Computed properties of UZn2Ge2 (I4/mmm)

This crystal was built from UCu2Ge2 (I4/mmm) by replacing Cu by Zn.

How was it computed?
The geometry is from PBEsol (our DFT code, 420 eV cutoff) under symmetry constraints. Single-point runs followed with the hybrid HSE06 (our DFT code).

Computing times, on virtual CPUs of a shared AMD EPYC server
Method | k-points | One run
PBEsol (our DFT code) | 10×10×10 | 1.9 min on 1 CPU
r2SCAN+SOC (VASP) | 10×10×10 | not given
r2SCAN (VASP) | 10×10×10 | not given
r2SCAN-L (VASP) | 10×10×10 | not given
HSE06 (our DFT code) | 8×8×8 | 16 min on 16 CPUs
One run is the wall time to compute the 5-atom cell from scratch, at fixed geometry with those k-points, plus any analysis of its bands, orbitals and charges, which differs between methods.

In compounds of U, Np and Pu the orbital moment opposes the spin and is usually the larger, so a spin moment doesn't compare with a measured moment. Several 5f metals to which DFT gives moments, such as δ-Pu and UAl2, really have no magnetic order. Spin-orbit coupling is strong in a 5f shell, and a method leaves it out unless its name or settings say otherwise. Spin-orbit coupling splits 5f bands by about 1 eV, so the gaps, masses and densities of states of a method without it are rough. PBEsol: Without a Hubbard U, the 5f levels lie too near the Fermi level, and PBEsol's volumes for magnetic 5f compounds are typically 4 to 5% below the measured ones. HSE06: A partly filled 5f shell can settle in one of several states, which need not be the lowest, nor the same in every cell. HSE06 tends to make a metal's bands too wide and its moments too large, so a GGA is often nearer to measurement. The density of states is a broadened average over interpolated bands, and can be 20% or more from the value at the Fermi level itself. Bulk UZn2Ge2 was computed with parallel spins. At its relaxed geometry under PBEsol, the lower of two antiparallel starts ends within 15 meV per magnetic atom, so the true order is left open.

What does the calculation predict?
Property | PBEsol | HSE06
Formation energy (eV/atom) | −0.068 | n/a
Spin moment per atom (μB) | 0.46 | 0.47
Volume per atom (Å³) | 17.50 | n/a
Density of states at E_F (states/eV per atom) | 1.18 | 0.27

It has no band gap in PBEsol, and the states at the Fermi level are mainly U f. It has none in HSE06 either. r2SCAN in the program VASP disagrees on the formation energy, giving −0.222 eV/atom.

What is known of its stability?
At 0 K, the machine-learned potential SevenNet-0 finds it unstable against strain.

Where are the atoms?
data_UZn2Ge2
_symmetry_space_group_name_H-M 'I4/mmm'
_symmetry_Int_Tables_number 139
_cell_length_a 3.886
_cell_length_b 3.886
_cell_length_c 11.592
_cell_angle_alpha 90
_cell_angle_beta 90
_cell_angle_gamma 90
loop_
_atom_site_label
_atom_site_fract_x
_atom_site_fract_y
_atom_site_fract_z
Zn1 0 0.5 0.25
Ge1 0 0 0.3912
U1 0 0 0